Relaxed structures: Na2Se

In Na2Se, one Na atom in 32 was replaced by K, Sr or Cd. All runs used one cell of 48 atoms, in which the atoms and the lattice relaxed.

K substituting for Na in Na2Se (Fm-3m), 1 in 32, relaxed in PBE (VASP):
{"group": "I-43m", "cell": {"a": 13.752}, "sites": [["K", "2a", 0, 0, 0], ["Na", "6b", 0, 0, 0.5], ["Na", "8c", 0.2468, 0.2468, 0.7532], ["Na", "12d", 0, 0.25, 0.5], ["Na", "12e", 0, 0, 0.2529], ["Na", "24g", 0.0019, 0.2513, 0.2513], ["Se", "8c", 0.131, 0.131, 0.131], ["Se", "24g", 0.1241, 0.1241, 0.6253]]}

Sr substituting for Na in Na2Se (Fm-3m), 1 in 32, spin-polarized, relaxed in PBE (VASP):
{"group": "I-43m", "cell": {"a": 13.805}, "sites": [["Na", "6b", 0, 0, 0.5], ["Na", "8c", 0.2495, 0.2495, 0.7505], ["Na", "12d", 0, 0.25, 0.5], ["Na", "12e", 0, 0, 0.2613], ["Na", "24g", 0.0025, 0.251, 0.749], ["Se", "8c", 0.1252, 0.1252, 0.1252], ["Se", "24g", 0.1238, 0.3742, 0.3742], ["Sr", "2a", 0, 0, 0]]}

Cd substituting for Na in Na2Se (Fm-3m), 1 in 32, spin-polarized, relaxed in PBE (VASP):
{"group": "I-43m", "cell": {"a": 13.709}, "sites": [["Cd", "2a", 0, 0, 0], ["Na", "6b", 0, 0, 0.5], ["Na", "8c", 0.2482, 0.2482, 0.7518], ["Na", "12d", 0, 0.25, 0.5], ["Na", "12e", 0, 0, 0.2492], ["Na", "24g", 0, 0.2507, 0.7493], ["Se", "8c", 0.125, 0.125, 0.125], ["Se", "24g", 0.1247, 0.1247, 0.6253]]}
